Relaxed structures: CaGeTe2

The Ca and Ge atoms of CaGeTe2 were arranged in different patterns on the sites that they share. All patterns used one cell of 16 atoms with 8 of these sites, and the atoms and the lattice relaxed.

CaGeTe2 (R-3m), relaxed in HSE06 (VASP):
{"group": "R-3m", "cell": {"a": 4.36, "c": 21.642}, "sites": [["Ca", "3a", 0, 0, 0], ["Ge", "3b", 0, 0, 0.5], ["Te", "6c", 0, 0, 0.244]]}

CaGeTe2 (R-3m), relaxed in PBEsol (Quantum ESPRESSO):
{"group": "R-3m", "cell": {"a": 4.306, "c": 21.481}, "sites": [["Ca", "3a", 0, 0, 0], ["Ge", "3b", 0, 0, 0.5], ["Te", "6c", 0, 0, 0.2441]]}

CaGeTe2 (Imma), unstable to distortion according to a learned potential, relaxed in PBEsol (Quantum ESPRESSO):
{"group": "Imma", "cell": {"a": 8.633, "b": 12.246, "c": 8.695}, "sites": [["Ca", "4b", 0, 0, 0.5], ["Ca", "4d", 0.25, 0.25, 0.75], ["Ge", "4a", 0, 0, 0], ["Ge", "4c", 0.25, 0.25, 0.25], ["Te", "4e", 0, 0.25, 0.0122], ["Te", "4e", 0, 0.25, 0.4881], ["Te", "8g", 0.25, 0.0063, 0.25]]}

CaGeTe2 (Imma), unstable to distortion according to a learned potential, relaxed in r2SCAN (VASP):
{"group": "Imma", "cell": {"a": 8.765, "b": 12.422, "c": 8.812}, "sites": [["Ca", "4a", 0, 0, 0], ["Ca", "4d", 0.25, 0.25, 0.75], ["Ge", "4b", 0, 0, 0.5], ["Ge", "4c", 0.25, 0.25, 0.25], ["Te", "4e", 0, 0.25, 0.011], ["Te", "4e", 0, 0.25, 0.4883], ["Te", "8g", 0.25, 0.0059, 0.25]]}

CaGeTe2 (Fd-3m), relaxed in PBEsol (Quantum ESPRESSO):
{"group": "Fd-3m", "origin": 2, "cell": {"a": 12.257}, "sites": [["Ca", "16c", 0, 0, 0], ["Ge", "16d", 0, 0, 0.5], ["Te", "32e", 0.0058, 0.0058, 0.7442]]}
